Relaxed structures: In4GaP5

One point defect at a time was put into In4GaP5: In-on-P antisite (site 1 of 5); In interstitial. The perfect cell has 30 atoms. Its lattice was held, and the atoms relaxed.

In4GaP5 (Cm), relaxed in r2SCAN:
{"group": "Cm", "cell": {"a": 7.124, "b": 4.113, "c": 16.997, "beta": 98.03}, "sites": [["Ga", "2a", 0.0003, 0, 0.0008], ["In", "2a", 0.1023, 0.5, 0.8069], ["In", "2a", 0.2008, 0, 0.6024], ["In", "2a", 0.2993, 0.5, 0.3979], ["In", "2a", 0.3978, 0, 0.1935], ["P", "2a", 0.047, 0, 0.141], ["P", "2a", 0.1531, 0.5, 0.9592], ["P", "2a", 0.2512, 0, 0.7539], ["P", "2a", 0.3498, 0.5, 0.5494], ["P", "2a", 0.4483, 0, 0.345]]}

A neutral In-on-P antisite (site 1 of 5) in In4GaP5 (Cm), 30-atom cell, spin-polarized, relaxed in r2SCAN:
30
Lattice="0 7.1245 0 6.17 3.5622 0 -2.0567 -1.1874 -16.8307" pbc="T T T"
In 4.122 2.38 -14.555
P 0.001 2.374 -14.471
P 2.056 5.939 -14.471
In 1.957 1.13 -13.451
In 0.099 4.689 -13.446
In 4.11 4.866 -13.446
P 2.038 1.177 -10.936
P 0.032 4.731 -10.93
P 4.113 4.787 -10.93
In -0.017 -0.01 -10.086
In 2.081 3.553 -10.061
In 4.117 7.15 -10.061
P -0.006 -0.003 -7.565
P 2.07 3.559 -7.537
P 4.117 7.137 -7.537
In 0.003 2.368 -6.7
In 4.124 2.381 -6.665
In 2.052 5.943 -6.7
P -0.002 2.345 -4.177
P 2.03 5.95 -4.177
P 4.134 2.387 -4.149
In 2.079 1.2 -3.304
In 0.002 4.709 -3.309
In 4.079 4.772 -3.309
P 2.085 1.204 -0.767
P -0.003 4.705 -0.774
P 4.073 4.77 -0.774
Ga -0.012 -0.007 -0.219
Ga 2.053 3.56 -0.043
Ga 4.11 7.122 -0.043

A neutral In-on-P antisite (site 1 of 5) in In4GaP5 (Cm), 30-atom cell, spin-polarized, relaxed in PBEsol:
30
Lattice="0 7.0934 0 6.1431 3.5467 0 -2.0477 -1.1822 -16.7513" pbc="T T T"
In 4.099 2.367 -14.489
P 0.001 2.361 -14.404
P 2.045 5.914 -14.404
In 1.946 1.124 -13.387
In 0.098 4.665 -13.389
In 4.089 4.845 -13.389
P 2.028 1.171 -10.883
P 0.028 4.709 -10.883
P 4.092 4.763 -10.883
In -0.021 -0.012 -10.041
In 2.069 3.536 -10.014
In 4.097 7.117 -10.014
P -0.008 -0.005 -7.53
P 2.06 3.543 -7.5
P 4.098 7.106 -7.5
In 0.002 2.356 -6.668
In 2.042 5.917 -6.668
In 4.105 2.37 -6.63
P 0 2.334 -4.155
P 2.022 5.926 -4.155
P 4.119 2.378 -4.123
In 2.071 1.196 -3.283
In 0.005 4.689 -3.289
In 4.063 4.753 -3.289
P 2.078 1.2 -0.756
P 0.002 4.69 -0.763
P 4.062 4.75 -0.763
Ga -0.005 -0.003 -0.234
Ga 2.048 3.547 -0.047
Ga 4.096 7.094 -0.047

A neutral In interstitial in In4GaP5 (Cm), 30-atom cell, relaxed in r2SCAN:
31
Lattice="0 7.1245 0 6.17 3.5622 0 -2.0567 -1.1874 -16.8307" pbc="T T T"
Ga 0.018 2.453 -16.644
Ga 1.95 5.771 -16.609
P 4.154 2.514 -14.623
P -0.001 2.453 -14.323
P 2.076 6.006 -14.307
In 2.14 1.325 -13.585
In 4.125 4.77 -13.469
In -0.052 4.868 -13.539
P 0.011 4.754 -10.994
P 2.111 8.338 -11.023
P 4.139 4.759 -10.94
In 0.055 7.129 -10.152
In 2.075 3.567 -10.097
In 4.135 7.143 -10.083
P 0.052 7.06 -7.617
P 2.1 3.518 -7.544
P 4.154 7.078 -7.533
In 0.048 2.284 -6.723
In 2.084 5.895 -6.669
In 4.179 9.463 -6.682
P 0.048 2.164 -4.188
P 2.052 5.864 -4.113
P 4.212 9.422 -4.123
In 0.07 4.502 -3.301
In 4.096 4.701 -3.233
In 2.155 8.241 -3.218
P -0.013 3.547 -0.795
In 5.284 9.625 -0.784
P 3.771 4.868 -0.68
P 2.684 8.608 -0.721
Ga 0.323 1.127 -0.13

A neutral In interstitial in In4GaP5 (Cm), 30-atom cell, relaxed in PBEsol:
31
Lattice="0 7.0934 0 6.1431 3.5467 0 -2.0477 -1.1822 -16.7513" pbc="T T T"
Ga 0.001 2.462 -16.57
Ga 1.931 5.768 -16.521
P 4.128 2.5 -14.571
P -0.015 2.45 -14.253
P 2.064 5.991 -14.225
In 2.123 1.334 -13.524
In -0.06 4.856 -13.474
In 4.102 4.744 -13.406
P 2.101 1.215 -10.973
P 0.012 4.735 -10.941
P 4.122 4.74 -10.886
In 0.057 7.1 -10.106
In 2.067 3.555 -10.043
In 4.115 7.116 -10.035
P 0.061 7.023 -7.582
P 2.1 3.503 -7.501
P 4.143 7.049 -7.496
In 0.054 2.27 -6.697
In 2.086 5.87 -6.631
In 4.17 9.423 -6.641
P 0.051 2.146 -4.174
P 2.062 5.841 -4.086
P 4.199 9.385 -4.089
In 0.084 4.483 -3.312
In 4.093 4.683 -3.19
In 2.143 8.207 -3.197
P -0.021 3.497 -0.835
In 5.25 9.541 -0.817
P 2.645 8.583 -0.715
P 3.795 4.842 -0.645
Ga 0.289 1.099 -0.134
